Relaxed structures: Ta3Ge2Si4

Films of Ta3Ge2Si4 with (001) faces were cut to different thicknesses. Each has the bulk's composition, and bare surfaces. Indices refer to the conventional cell of the ordered crystal (C222). On the hexagonal axes of the simpler crystal in which Si and Ge aren't told apart, (001) is of the type {0001}. The in-plane lattice was held at the bulk's, and all atoms relaxed.

Ta3Ge2Si4 (C222), relaxed in PBE (GPAW):
{"group": "C222", "cell": {"a": 4.867, "b": 8.464, "c": 6.67}, "sites": [["Ge", "4h", 0, 0.1629, 0.5], ["Si", "8l", 0.2426, 0.0763, 0.1638], ["Ta", "2c", 0, 0.5, 0.5], ["Ta", "4k", 0.25, 0.25, 0.8404]]}

The (001) surface of Ta3Ge2Si4 (C222), 6.7 Å film, relaxed in PBE (GPAW):
9
Lattice="4.8819 -0.0002 0 -2.4257 4.2192 0 0 0 17.5406" pbc="T T F"
Si 3.578 0.808 6.417
Si -1.122 3.411 6.417
Ta 1.228 2.109 6.603
Ge 1.166 0.671 8.77
Ta -1.213 2.11 8.77
Ge 1.29 3.548 8.77
Ta 2.441 0 10.937
Si -0.042 1.533 11.124
Si 2.498 2.686 11.124

The (001) surface of Ta3Ge2Si4 (C222), 13.3 Å film, relaxed in PBE (GPAW):
18
Lattice="4.8819 -0.0002 0 -2.4257 4.2192 0 0 0 24.2048" pbc="T T F"
Si 3.616 0.854 6.367
Si -1.16 3.365 6.367
Ta 1.228 2.109 6.583
Ge 1.183 0.667 8.719
Ge 1.273 3.552 8.719
Ta -1.213 2.11 8.791
Ta 2.441 0 11.02
Si -0.009 1.354 11
Si 2.466 2.865 11
Si 3.716 0.689 13.205
Ta 1.228 2.109 13.184
Si -1.26 3.53 13.205
Ta -1.213 2.11 15.414
Ge 1.172 0.687 15.486
Ge 1.284 3.532 15.486
Ta 2.441 0 17.621
Si -0.101 1.524 17.838
Si 2.557 2.695 17.838

The (001) surface of Ta3Ge2Si4 (C222), 20.0 Å film, relaxed in PBE (GPAW):
27
Lattice="4.8819 -0.0002 0 -2.4257 4.2192 0 0 0 30.869" pbc="T T F"
Si 3.616 0.856 6.363
Si -1.159 3.363 6.363
Ta 1.228 2.109 6.583
Ge 1.183 0.664 8.713
Ge 1.273 3.555 8.713
Ta -1.213 2.11 8.791
Ta 2.441 0 11.02
Si -0.002 1.355 10.987
Si 2.458 2.864 10.987
Si 3.735 0.705 13.179
Ta 1.228 2.109 13.171
Si -1.278 3.514 13.179
Ge 1.19 0.684 15.435
Ta -1.213 2.11 15.435
Ge 1.266 3.535 15.435
Ta 2.441 0 17.698
Si -0.032 1.346 17.69
Si 2.488 2.873 17.69
Ta 1.228 2.109 19.849
Si 3.712 0.683 19.882
Si -1.255 3.536 19.882
Ta -1.213 2.11 22.078
Ge 1.169 0.689 22.156
Ge 1.287 3.53 22.156
Ta 2.441 0 24.286
Si -0.103 1.525 24.506
Si 2.559 2.694 24.506
